Relaxed structures: TiCo2

In TiCo2, one Ti atom in 8 was replaced by Ge or As. All runs used one cell of 24 atoms, in which the atoms and the lattice relaxed.

TiCo2 (Fd-3m), relaxed in HSEsol (our DFT code) (doubtful: the cells may be in different spin or electronic states, so their differences needn't come from the stated change):
{"group": "Fd-3m", "origin": 2, "cell": {"a": 6.487}, "sites": [["Co", "16c", 0, 0, 0], ["Ti", "8b", 0.125, 0.125, 0.625]]}

Ge substituting for Ti in TiCo2 (Fd-3m), 1 in 8, spin-polarized, relaxed in r2SCAN (our DFT code) (doubtful: the cells may be in different spin or electronic states, so their differences needn't come from the stated change):
{"group": "P-43m", "cell": {"a": 6.676}, "sites": [["Co", "4e", 0.1243, 0.1243, 0.8757], ["Co", "12i", 0.1246, 0.3748, 0.6252], ["Ge", "1b", 0.5, 0.5, 0.5], ["Ti", "3d", 0, 0, 0.5], ["Ti", "4e", 0.2531, 0.2531, 0.2531]]}

Ge substituting for Ti in TiCo2 (Fd-3m), 1 in 8, spin-polarized, relaxed in PBEsol (our DFT code) (doubtful: the cells may be in different spin or electronic states, so their differences needn't come from the stated change):
{"group": "P-43m", "cell": {"a": 6.547}, "sites": [["Co", "4e", 0.1238, 0.1238, 0.8762], ["Co", "12i", 0.1242, 0.3734, 0.6266], ["Ge", "1b", 0.5, 0.5, 0.5], ["Ti", "3d", 0, 0, 0.5], ["Ti", "4e", 0.2544, 0.2544, 0.2544]]}

Ge substituting for Ti in TiCo2 (Fd-3m), 1 in 8, spin-polarized, relaxed in LDA (VASP) (doubtful):
{"group": "P-43m", "cell": {"a": 6.482}, "sites": [["Co", "4e", 0.1238, 0.1238, 0.8762], ["Co", "12i", 0.124, 0.3733, 0.6267], ["Ge", "1b", 0.5, 0.5, 0.5], ["Ti", "3d", 0, 0, 0.5], ["Ti", "4e", 0.2543, 0.2543, 0.2543]]}

Ge substituting for Ti in TiCo2 (Fd-3m), 1 in 8, spin-polarized, relaxed in MS-PBEl (VASP) (doubtful: the cells may be in different spin or electronic states, so their differences needn't come from the stated change):
{"group": "P-43m", "cell": {"a": 6.666}, "sites": [["Co", "4e", 0.1244, 0.1244, 0.8756], ["Co", "12i", 0.1241, 0.375, 0.625], ["Ge", "1b", 0.5, 0.5, 0.5], ["Ti", "3d", 0, 0, 0.5], ["Ti", "4e", 0.2526, 0.2526, 0.2526]]}

Ge substituting for Ti in TiCo2 (Fd-3m), 1 in 8, spin-polarized, relaxed in HSEsol (our DFT code) (doubtful: the cells may be in different spin or electronic states, so their differences needn't come from the stated change):
{"group": "P-43m", "cell": {"a": 6.683}, "sites": [["Co", "4e", 0.1246, 0.1246, 0.8754], ["Co", "12i", 0.1245, 0.376, 0.624], ["Ge", "1b", 0.5, 0.5, 0.5], ["Ti", "3d", 0, 0, 0.5], ["Ti", "4e", 0.2543, 0.2543, 0.2543]]}

Ge substituting for Ti in TiCo2 (Fd-3m), 1 in 8, spin-polarized, relaxed in HSE06 (our DFT code) (doubtful: the cells may be in different spin or electronic states, so their differences needn't come from the stated change):
{"group": "P-43m", "cell": {"a": 6.778}, "sites": [["Co", "4e", 0.125, 0.125, 0.875], ["Co", "12i", 0.1242, 0.3763, 0.6237], ["Ge", "1b", 0.5, 0.5, 0.5], ["Ti", "3d", 0, 0, 0.5], ["Ti", "4e", 0.2555, 0.2555, 0.2555]]}

As substituting for Ti in TiCo2 (Fd-3m), 1 in 8, spin-polarized, relaxed in r2SCAN (our DFT code) (doubtful: the cells may be in different spin or electronic states, so their differences needn't come from the stated change):
{"group": "P-43m", "cell": {"a": 6.685}, "sites": [["As", "1b", 0.5, 0.5, 0.5], ["Co", "4e", 0.124, 0.124, 0.876], ["Co", "12i", 0.1226, 0.3737, 0.6263], ["Ti", "3d", 0, 0, 0.5], ["Ti", "4e", 0.2533, 0.2533, 0.2533]]}

As substituting for Ti in TiCo2 (Fd-3m), 1 in 8, spin-polarized, relaxed in PBEsol (our DFT code) (doubtful: the cells may be in different spin or electronic states, so their differences needn't come from the stated change):
{"group": "P-43m", "cell": {"a": 6.553}, "sites": [["As", "1b", 0.5, 0.5, 0.5], ["Co", "4e", 0.1235, 0.1235, 0.8765], ["Co", "12i", 0.1223, 0.3724, 0.6276], ["Ti", "3d", 0, 0, 0.5], ["Ti", "4e", 0.2547, 0.2547, 0.2547]]}

As substituting for Ti in TiCo2 (Fd-3m), 1 in 8, spin-polarized, relaxed in LDA (VASP) (doubtful):
{"group": "P-43m", "cell": {"a": 6.487}, "sites": [["As", "1b", 0.5, 0.5, 0.5], ["Co", "4e", 0.1233, 0.1233, 0.8767], ["Co", "12i", 0.1226, 0.3724, 0.6276], ["Ti", "3d", 0, 0, 0.5], ["Ti", "4e", 0.2548, 0.2548, 0.2548]]}

As substituting for Ti in TiCo2 (Fd-3m), 1 in 8, spin-polarized, relaxed in MS-PBEl (VASP) (doubtful: the cells may be in different spin or electronic states, so their differences needn't come from the stated change):
{"group": "P-43m", "cell": {"a": 6.676}, "sites": [["As", "1b", 0.5, 0.5, 0.5], ["Co", "4e", 0.1242, 0.1242, 0.8758], ["Co", "12i", 0.1224, 0.374, 0.626], ["Ti", "3d", 0, 0, 0.5], ["Ti", "4e", 0.2521, 0.2521, 0.2521]]}

As substituting for Ti in TiCo2 (Fd-3m), 1 in 8, spin-polarized, relaxed in HSEsol (our DFT code) (doubtful: the cells may be in different spin or electronic states, so their differences needn't come from the stated change):
{"group": "P-43m", "cell": {"a": 6.694}, "sites": [["As", "1b", 0.5, 0.5, 0.5], ["Co", "4e", 0.1246, 0.1246, 0.8754], ["Co", "12i", 0.1232, 0.3757, 0.6243], ["Ti", "3d", 0, 0, 0.5], ["Ti", "4e", 0.2539, 0.2539, 0.2539]]}

As substituting for Ti in TiCo2 (Fd-3m), 1 in 8, spin-polarized, relaxed in HSE06 (our DFT code) (doubtful: the cells may be in different spin or electronic states, so their differences needn't come from the stated change):
{"group": "P-43m", "cell": {"a": 6.79}, "sites": [["As", "1b", 0.5, 0.5, 0.5], ["Co", "4e", 0.1248, 0.1248, 0.8752], ["Co", "12i", 0.1227, 0.3757, 0.6243], ["Ti", "3d", 0, 0, 0.5], ["Ti", "4e", 0.2545, 0.2545, 0.2545]]}
